Relaxed structures: BaLaAl2Ge2

In BaLaAl2Ge2, every Al atom was replaced by Si, Ga or Sn. Each began in the structure of BaLaAl2Ge2, and the atoms and the lattice relaxed within its symmetry.

BaLaSi2Ge2 (P-3m1), relaxed in PBEsol:
{"group": "P-3m1", "cell": {"a": 4.16, "c": 9.541}, "sites": [["Ba", "1a", 0, 0, 0], ["Ge", "2d", "1/3", "2/3", 0.7673], ["La", "1b", 0, 0, 0.5], ["Si", "2d", "1/3", "2/3", 0.298]]}

BaLaGa2Ge2 (P-3m1), relaxed in PBEsol:
{"group": "P-3m1", "cell": {"a": 4.239, "c": 9.551}, "sites": [["Ba", "1a", 0, 0, 0], ["Ga", "2d", "1/3", "2/3", 0.2976], ["Ge", "2d", "1/3", "2/3", 0.7599], ["La", "1b", 0, 0, 0.5]]}

BaLaSn2Ge2 (P-3m1), relaxed in PBEsol:
{"group": "P-3m1", "cell": {"a": 4.492, "c": 9.812}, "sites": [["Ba", "1a", 0, 0, 0], ["Ge", "2d", "1/3", "2/3", 0.6747], ["La", "1b", 0, 0, 0.5], ["Sn", "2d", "1/3", "2/3", 0.2308]]}

BaLaSi2Ge2 (P-3m1), held on the lattice of BaLaAl2Ge2, relaxed in r2SCAN:
{"group": "P-3m1", "cell": {"a": 4.292, "c": 9.757}, "sites": [["Ba", "1a", 0, 0, 0], ["Ge", "2d", "1/3", "2/3", 0.7666], ["La", "1b", 0, 0, 0.5], ["Si", "2d", "1/3", "2/3", 0.2988]]}

BaLaSi2Ge2 (P-3m1), held on the lattice of BaLaAl2Ge2, relaxed in PBEsol:
{"group": "P-3m1", "cell": {"a": 4.279, "c": 9.459}, "sites": [["Ba", "1a", 0, 0, 0], ["Ge", "2d", "1/3", "2/3", 0.7628], ["La", "1b", 0, 0, 0.5], ["Si", "2d", "1/3", "2/3", 0.2965]]}
